Relaxed structures: Hf2ZrTiN4

In Hf2ZrTiN4, every Ti atom was replaced by V or Nb. Each began in the structure of Hf2ZrTiN4, and the atoms and the lattice relaxed within its symmetry.

Hf2ZrNbN4 (Pmmm), relaxed in PBEsol (VASP):
{"group": "Pmmm", "cell": {"a": 3.166, "b": 4.478, "c": 6.335}, "sites": [["Hf", "2t", 0.5, 0.5, 0.2456], ["N", "1e", 0, 0.5, 0], ["N", "1g", 0, 0.5, 0.5], ["N", "2s", 0.5, 0, 0.2482], ["Nb", "1a", 0, 0, 0], ["Zr", "1c", 0, 0, 0.5]]}
